Relaxed structures: La2Au4AgGe3

One point defect at a time was put into La2Au4AgGe3: Ge vacancy (5-fold site); Ge-on-Au antisite (site 2 of 3). The perfect cell has 30 atoms. Its lattice was held, and the atoms relaxed.

La2Au4AgGe3 (P-4m2), relaxed in r2SCAN:
{"group": "P-4m2", "cell": {"a": 4.447, "c": 10.784}, "sites": [["Ag", "1a", 0, 0, 0], ["Au", "1c", 0.5, 0.5, 0.5], ["Au", "1d", 0, 0, 0.5], ["Au", "2g", 0, 0.5, 0.1388], ["Ge", "1b", 0.5, 0.5, 0], ["Ge", "2g", 0, 0.5, 0.3686], ["La", "2g", 0, 0.5, 0.742]]}

La2Au4AgGe3 (P-4m2), relaxed in PBEsol:
{"group": "P-4m2", "cell": {"a": 4.392, "c": 10.744}, "sites": [["Ag", "1a", 0, 0, 0], ["Au", "1c", 0.5, 0.5, 0.5], ["Au", "1d", 0, 0, 0.5], ["Au", "2g", 0, 0.5, 0.1396], ["Ge", "1b", 0.5, 0.5, 0], ["Ge", "2g", 0, 0.5, 0.3686], ["La", "2g", 0, 0.5, 0.7433]]}

A neutral Ge vacancy (5-fold site) in La2Au4AgGe3 (P-4m2), 30-atom cell, relaxed in r2SCAN (doubtful: a reported test of magnetic order or of stability may not show what is said of it):
29
Lattice="4.4472 4.4472 0 -4.4472 8.8944 0 0 0 10.7843" pbc="T T T"
Ag 0 8.894 0.024
Ge -2.224 6.671 0.107
Ge 2.152 6.682 0.154
Ge -2.152 11.107 0.154
Au 2.224 4.447 1.408
Au -2.093 4.461 1.482
Au -2.354 8.881 1.482
La 0 2.224 2.906
La -0.013 6.676 2.859
La 0.013 11.113 2.859
Ge -2.216 4.437 4.033
Ge 2.224 4.447 4.016
Ge -2.231 8.904 4.033
Au 0 0.058 5.494
Au 2.122 2.226 5.51
Au 0 4.389 5.494
Au -2.224 6.671 5.488
Au 2.325 6.669 5.51
Au 0 8.894 5.485
Ge 0.029 6.6 6.958
Ge -0.029 11.189 6.958
Au 0 2.224 7.535
La 2.224 4.447 8.123
La -2.156 8.879 8.11
La 2.156 8.91 8.11
Au -0.022 6.426 9.538
Au 0.022 11.362 9.538
Ag 0.012 0.798 10.399
Ag -0.012 3.649 10.399

A neutral Ge vacancy (5-fold site) in La2Au4AgGe3 (P-4m2), 30-atom cell, relaxed in PBEsol (doubtful: a reported test of magnetic order or of stability may not show what is said of it):
29
Lattice="4.3922 4.3922 0 -4.3922 8.7843 0 0 0 10.7438" pbc="T T T"
Ag 0 8.784 0.041
Ge -2.196 6.588 0.094
Ge 2.133 6.609 0.135
Ge -2.133 10.959 0.135
Au 2.196 4.392 1.396
Au -2.05 4.412 1.486
Au -2.342 8.764 1.486
La -0.006 6.601 2.847
La 0.006 10.968 2.847
La 0 2.196 2.863
Ge -2.183 4.379 4.016
Ge 2.196 4.392 3.988
Ge -2.209 8.798 4.016
Au -0.005 0.094 5.502
Au 2.071 2.203 5.513
Au 0.005 4.298 5.502
Au -2.196 6.588 5.464
Au 2.321 6.582 5.513
Au 0 8.784 5.458
Ge 0.036 6.517 6.907
Ge -0.036 11.051 6.907
Au 0 2.196 7.578
La 2.196 4.392 8.103
La -2.113 8.766 8.098
La 2.113 8.802 8.098
Au -0.015 6.352 9.476
Au 0.015 11.217 9.476
Ag 0.01 0.776 10.34
Ag -0.01 3.616 10.34

A neutral Ge-on-Au antisite (site 2 of 3) in La2Au4AgGe3 (P-4m2), 30-atom cell, relaxed in r2SCAN:
{"group": "C222", "cell": {"a": 6.289, "b": 18.868, "c": 10.784}, "sites": [["Ag", "2a", 0, 0, 0], ["Ag", "4g", 0, 0.3258, 0], ["Au", "2c", 0, 0.5, 0.5], ["Au", "4h", 0, 0.1611, 0.5], ["Au", "4h", 0, 0.3376, 0.5], ["Au", "4k", 0.25, 0.25, 0.1514], ["Au", "8l", 0.2476, 0.4143, 0.8682], ["Ge", "2b", 0, 0.5, 0], ["Ge", "2d", 0, 0, 0.5], ["Ge", "4g", 0, 0.1709, 0], ["Ge", "4k", 0.25, 0.25, 0.3792], ["Ge", "8l", 0.2488, 0.4177, 0.6382], ["La", "4k", 0.25, 0.25, 0.7343], ["La", "8l", 0.2492, 0.4159, 0.2501]]}

A neutral Ge-on-Au antisite (site 2 of 3) in La2Au4AgGe3 (P-4m2), 30-atom cell, relaxed in PBEsol:
{"group": "C222", "cell": {"a": 6.211, "b": 18.634, "c": 10.744}, "sites": [["Ag", "2a", 0, 0, 0], ["Ag", "4g", 0, 0.3253, 0], ["Au", "2c", 0, 0.5, 0.5], ["Au", "4h", 0, 0.1605, 0.5], ["Au", "4h", 0, 0.3377, 0.5], ["Au", "4k", 0.25, 0.25, 0.1529], ["Au", "8l", 0.2471, 0.414, 0.8681], ["Ge", "2b", 0, 0.5, 0], ["Ge", "2d", 0, 0, 0.5], ["Ge", "4g", 0, 0.1715, 0], ["Ge", "4k", 0.25, 0.25, 0.3798], ["Ge", "8l", 0.2472, 0.4176, 0.6392], ["La", "4k", 0.25, 0.25, 0.7354], ["La", "8l", 0.2498, 0.0838, 0.2493]]}
